Relaxed structures: C

In pure C, one C atom in 64 was replaced by B or N. All runs used one cell of 64 atoms, in which the atoms and the lattice relaxed.

B substituting for C in C (Fmmm), 1 in 64, relaxed in r2SCAN+rVV10:
{"group": "Imm2", "cell": {"a": 9.849, "b": 13.474, "c": 8.524}, "sites": [["B", "2b", 0, 0.5, 0.331], ["C", "2a", 0, 0, 0.1655], ["C", "2a", 0, 0, 0.3321], ["C", "2a", 0, 0, 0.6653], ["C", "2a", 0, 0, 0.8315], ["C", "2b", 0, 0.5, 0.1576], ["C", "2b", 0, 0.5, 0.6644], ["C", "2b", 0, 0.5, 0.8297], ["C", "4c", 0.1237, 0, 0.9149], ["C", "4c", 0.1243, 0, 0.0818], ["C", "4c", 0.1246, 0, 0.4153], ["C", "4c", 0.1252, 0, 0.5821], ["C", "4c", 0.1252, 0.5, 0.0782], ["C", "4c", 0.126, 0.5, 0.9128], ["C", "4c", 0.1273, 0.5, 0.5826], ["C", "4c", 0.1303, 0.5, 0.4182], ["C", "4c", 0.2478, 0, 0.8326], ["C", "4c", 0.2485, 0, 0.1659], ["C", "4c", 0.2486, 0, 0.3315], ["C", "4c", 0.2497, 0, 0.6645], ["C", "4d", 0, 0.2503, 0.0854], ["C", "4d", 0, 0.2503, 0.4185], ["C", "4d", 0, 0.2504, 0.9186], ["C", "4d", 0, 0.2504, 0.5853], ["C", "8e", 0.125, 0.2504, 0.6685], ["C", "8e", 0.125, 0.2501, 0.3353], ["C", "8e", 0.125, 0.2504, 0.8353], ["C", "8e", 0.125, 0.2501, 0.1686], ["C", "8e", 0.25, 0.2499, 0.4185], ["C", "8e", 0.25, 0.2499, 0.0853]]}

B substituting for C in C (Fmmm), 1 in 64, relaxed in rVV10:
{"group": "Imm2", "cell": {"a": 9.908, "b": 13.589, "c": 8.576}, "sites": [["B", "2a", 0, 0, 0.9188], ["C", "2a", 0, 0, 0.0921], ["C", "2a", 0, 0, 0.4201], ["C", "2a", 0, 0, 0.5854], ["C", "2b", 0, 0.5, 0.0843], ["C", "2b", 0, 0.5, 0.4183], ["C", "2b", 0, 0.5, 0.5845], ["C", "2b", 0, 0.5, 0.9177], ["C", "4c", 0.1237, 0.5, 0.3348], ["C", "4c", 0.1243, 0.5, 0.168], ["C", "4c", 0.1247, 0.5, 0.8345], ["C", "4c", 0.1252, 0.5, 0.6677], ["C", "4c", 0.1252, 0, 0.1716], ["C", "4c", 0.126, 0, 0.3369], ["C", "4c", 0.1273, 0, 0.6672], ["C", "4c", 0.1302, 0, 0.8317], ["C", "4c", 0.2478, 0.5, 0.4172], ["C", "4c", 0.2485, 0.5, 0.084], ["C", "4c", 0.2487, 0.5, 0.9183], ["C", "4c", 0.2496, 0.5, 0.5853], ["C", "4d", 0, 0.2496, 0.3316], ["C", "4d", 0, 0.2497, 0.6649], ["C", "4d", 0, 0.2498, 0.8317], ["C", "4d", 0, 0.2498, 0.1648], ["C", "8e", 0.125, 0.2497, 0.5817], ["C", "8e", 0.125, 0.25, 0.9149], ["C", "8e", 0.125, 0.2496, 0.4149], ["C", "8e", 0.125, 0.25, 0.0816], ["C", "8e", 0.25, 0.2501, 0.8317], ["C", "8e", 0.25, 0.2501, 0.1649]]}

N substituting for C in C (Fmmm), 1 in 64, relaxed in r2SCAN+rVV10 (doubtful: the cells may differ in a second way, such as a distortion that only some of them made, so their differences needn't come from the stated change):
{"group": "Imm2", "cell": {"a": 9.812, "b": 13.28, "c": 8.496}, "sites": [["C", "2a", 0, 0, 0.1239], ["C", "2a", 0, 0, 0.2902], ["C", "2a", 0, 0, 0.6242], ["C", "2a", 0, 0, 0.7904], ["C", "2b", 0, 0.5, 0.1256], ["C", "2b", 0, 0.5, 0.6244], ["C", "2b", 0, 0.5, 0.7904], ["C", "4c", 0.124, 0.5, 0.5393], ["C", "4c", 0.1241, 0.5, 0.3733], ["C", "4c", 0.1245, 0.5, 0.8747], ["C", "4c", 0.1247, 0.5, 0.0418], ["C", "4c", 0.1252, 0, 0.5406], ["C", "4c", 0.1253, 0, 0.0405], ["C", "4c", 0.1254, 0, 0.3735], ["C", "4c", 0.1256, 0, 0.8741], ["C", "4c", 0.2489, 0.5, 0.2902], ["C", "4c", 0.2495, 0.5, 0.7906], ["C", "4c", 0.2496, 0.5, 0.6231], ["C", "4c", 0.2497, 0, 0.6237], ["C", "4d", 0, 0.25, 0.6262], ["C", "4d", 0, 0.2502, 0.4595], ["C", "4d", 0, 0.2502, 0.9594], ["C", "4d", 0, 0.2504, 0.1261], ["C", "8e", 0.125, 0.25, 0.8761], ["C", "8e", 0.125, 0.2499, 0.7095], ["C", "8e", 0.125, 0.2502, 0.3762], ["C", "8e", 0.125, 0.2503, 0.2094], ["C", "8e", 0.25, 0.25, 0.9595], ["C", "8e", 0.25, 0.2498, 0.6261], ["N", "2b", 0, 0.5, 0.2899]]}

N substituting for C in C (Fmmm), 1 in 64, relaxed in rVV10:
{"group": "Imm2", "cell": {"a": 9.875, "b": 13.528, "c": 8.545}, "sites": [["C", "2a", 0, 0, 0.0854], ["C", "2a", 0, 0, 0.4203], ["C", "2a", 0, 0, 0.5862], ["C", "2b", 0, 0.5, 0.0868], ["C", "2b", 0, 0.5, 0.4203], ["C", "2b", 0, 0.5, 0.5865], ["C", "2b", 0, 0.5, 0.9204], ["C", "4c", 0.124, 0, 0.6714], ["C", "4c", 0.1242, 0, 0.8373], ["C", "4c", 0.1245, 0, 0.336], ["C", "4c", 0.1247, 0, 0.1691], ["C", "4c", 0.1252, 0.5, 0.6701], ["C", "4c", 0.1253, 0.5, 0.1701], ["C", "4c", 0.1253, 0.5, 0.8371], ["C", "4c", 0.1256, 0.5, 0.3366], ["C", "4c", 0.2491, 0, 0.9205], ["C", "4c", 0.2495, 0, 0.4201], ["C", "4c", 0.2496, 0, 0.5875], ["C", "4c", 0.2497, 0.5, 0.5869], ["C", "4d", 0, 0.2494, 0.8298], ["C", "4d", 0, 0.2497, 0.6631], ["C", "4d", 0, 0.2498, 0.1632], ["C", "4d", 0, 0.25, 0.3298], ["C", "8e", 0.125, 0.2501, 0.4132], ["C", "8e", 0.125, 0.2499, 0.5798], ["C", "8e", 0.125, 0.2497, 0.0799], ["C", "8e", 0.125, 0.2495, 0.9132], ["C", "8e", 0.25, 0.2502, 0.3298], ["C", "8e", 0.25, 0.25, 0.6632], ["N", "2a", 0, 0, 0.9209]]}
